Crystal record: Pb3Be2S5 (C2/m)

This crystal was modelled from Pb3Cd2S5 (C2/m; itself made from PbS by substitution) by replacing Cd by Be.

Method
The geometry is from HSE06 (VASP, 450 eV cutoff) under symmetry constraints. Values from r2SCAN (VASP) follow a separate relaxation.

Computing times, on virtual CPUs of a shared Intel Xeon server
Method | k-points | One run
HSE06 (VASP) | 2×2×2 | 5.6 min on 2 CPUs
r2SCAN (VASP) | 5×5×4 | 7.5 min on 1 CPU
mBJ (VASP) | 5×5×4 | 3.5 min on 1 CPU
One run is the wall time to compute the 10-atom cell from scratch, at fixed geometry with those k-points, plus any analysis of its bands, orbitals and charges, which differs between methods. Semilocal runs correct the energies, forces and stresses of HSE06 (VASP) for a coarse k-mesh, and a single run's time leaves them out.

A machine-learned potential finds that this structure, once disturbed, distorts and gains at least 147 meV per atom. Spin-orbit coupling is left out of the properties listed below, though the crystal holds Pb. The formation energy's elemental references include the S8 molecule. The HSE06 k-mesh is coarse, which can put its gap about 0.1 eV off.

Structure
The crystal is monoclinic (C2/m). Its primitive cell in JSON:
{"lattice_angstrom": [[5.5291, -2.9843, 0.0891], [5.5291, 2.9843, 0.0891], [-5.4513, 0.0, 6.7482]], "species": ["S", "S", "S", "S", "S", "Be", "Be", "Pb", "Pb", "Pb"], "fractional": [[0.2215, 0.2215, 0.5617], [0.0, 0.0, 0.0], [0.7785, 0.7785, 0.4383], [0.5932, 0.5932, 0.7257], [0.4068, 0.4068, 0.2743], [0.3642, 0.3642, 0.4852], [0.6358, 0.6358, 0.5148], [0.0747, 0.0747, 0.7614], [0.9253, 0.9253, 0.2386], [0.5, 0.5, 0.0]]}

Properties
Property | HSE06 | r2SCAN
Band gap (eV) | 1.21 | 0.87
Formation energy (eV/atom) | −0.480 | −0.581
Volume per atom (Å³) | 22.56 | 22.60
Harmonic-mean electron mass (m_e) | n/a | 0.268

In HSE06 the gap is indirect; the valence edge is mainly S p and Pb s; the conduction edge is mainly Pb p. PBEsol in the program VASP disagrees on the band gap, giving 0.33 eV.

Stability
At 0 K, the machine-learned potential SevenNet-l3i5 finds it unstable, with imaginary vibration at the zone centre (down to 200i cm⁻¹).